Monoclinic Tl3Ga3SSe5 from first principles

This crystal was derived from In3Ga3SSe5 (Cm; itself made from InSe by substitution) by replacing In by Tl.

Structure relaxed by r2SCAN+D3(BJ) in our DFT code. Also run on that structure: the hybrid HSE06+D3(BJ) (our DFT code). Relaxed separately: rVV10 (our DFT code).

Computing times, on virtual CPUs of a shared AMD EPYC server
Method | k-points | One run
r2SCAN+D3(BJ) (our DFT code) | 8×8×8 | 2.8 min on 4 CPUs
r2SCAN+D3(BJ) (VASP) | 8×8×8 | not given
rVV10 (our DFT code) | 8×8×8 | 4.4 min on 4 CPUs
HSE06+D3(BJ) (our DFT code) | 5×5×5 | 1.7 min on 8 CPUs
HISS (our DFT code) | 5×5×5 | 94 s on 8 CPUs
One run is the wall time to compute the 12-atom cell from scratch, at fixed geometry with those k-points, plus any analysis of its bands, orbitals and charges, which differs between methods.

Spin-orbit coupling is left out of the properties listed below, though the crystal holds Tl. The formation energy's elemental references include the S8 molecule.

data_Tl3Ga3SSe5
_symmetry_space_group_name_H-M 'Cm'
_symmetry_Int_Tables_number 8
_cell_length_a 16.821
_cell_length_b 3.875
_cell_length_c 12.115
_cell_angle_alpha 90
_cell_angle_beta 123.82
_cell_angle_gamma 90
loop_
_atom_site_label
_atom_site_fract_x
_atom_site_fract_y
_atom_site_fract_z
S1 0.9116 0 0.2705
Ga1 0.8673 0 0.0451
Ga2 0.9979 0 0.0091
Ga3 0.5056 0 0.3738
Se1 0.1629 0 0.1937
Se2 0.8391 0 0.5125
Se3 0.5497 0 0.6006
Se4 0.5093 0 0.8904
Se5 0.2564 0 0.9673
Tl1 0.644 0 0.3341
Tl2 0.1876 0 0.6996
Tl3 0.3377 0 0.6609

Method | Band gap (eV) | Formation energy (eV/atom) | Volume per atom (Å³) | Harmonic-mean electron mass (m_e)
r2SCAN+D3(BJ) | 0.38 | −0.462 | 27.34 | 0.104
HSE06+D3(BJ) | 0.72 | n/a | n/a | n/a
rVV10 | n/a | −0.343 | 28.56 | n/a

In r2SCAN+D3(BJ) the gap is direct; the valence edge is mainly Se p. LDA in the program VASP disagrees on the band gap, giving 0.09 eV. The hybrid HISS in our DFT code disagrees on the band gap, giving 0.99 eV. r2SCAN in our DFT code has no result, as its electronic state failed the program's own checks.